Relaxed structures: Cd2GaTaP4

In Cd2GaTaP4, one P atom in 16 (next to 2 Cd and 2 Ta) was replaced by Si or Ge. All runs used one cell of 32 atoms, in which the atoms and the lattice relaxed.

Si substituting for P (next to 2 Cd and 2 Ta) in Cd2GaTaP4 (Pmm2), 1 in 16, spin-polarized, relaxed in PBEsol:
{"group": "Fmm2", "cell": {"a": 15.581, "b": 15.94, "c": 11.706}, "sites": [["Cd", "8c", 0, 0.1035, 0.0069], ["Cd", "8c", 0, 0.1391, 0.5093], ["Cd", "16e", 0.2496, 0.1292, 0.9949], ["Ga", "16e", 0.1255, 0.2488, 0.242], ["P", "4a", 0, 0, 0.6219], ["P", "8b", 0.25, 0.25, 0.1303], ["P", "8c", 0, 0.2356, 0.1333], ["P", "8d", 0.2437, 0, 0.6251], ["P", "16e", 0.1192, 0.1285, 0.3639], ["P", "16e", 0.1225, 0.125, 0.8577], ["Si", "4a", 0, 0, 0.1881], ["Ta", "8d", 0.1211, 0, 0.7493], ["Ta", "8d", 0.1499, 0, 0.2738]]}

Ge substituting for P (next to 2 Cd and 2 Ta) in Cd2GaTaP4 (Pmm2), 1 in 16, spin-polarized, relaxed in PBEsol:
{"group": "Fmm2", "cell": {"a": 15.584, "b": 15.927, "c": 11.737}, "sites": [["Cd", "8c", 0, 0.1047, 0.0037], ["Cd", "8c", 0, 0.1399, 0.5093], ["Cd", "16e", 0.2495, 0.129, 0.9954], ["Ga", "16e", 0.1257, 0.2486, 0.2418], ["Ge", "4a", 0, 0, 0.1893], ["P", "4a", 0, 0, 0.6209], ["P", "8b", 0.25, 0.25, 0.1303], ["P", "8c", 0, 0.2349, 0.1336], ["P", "8d", 0.2441, 0, 0.6257], ["P", "16e", 0.1195, 0.129, 0.3647], ["P", "16e", 0.1233, 0.1249, 0.8568], ["Ta", "8d", 0.1208, 0, 0.7485], ["Ta", "8d", 0.1515, 0, 0.2764]]}
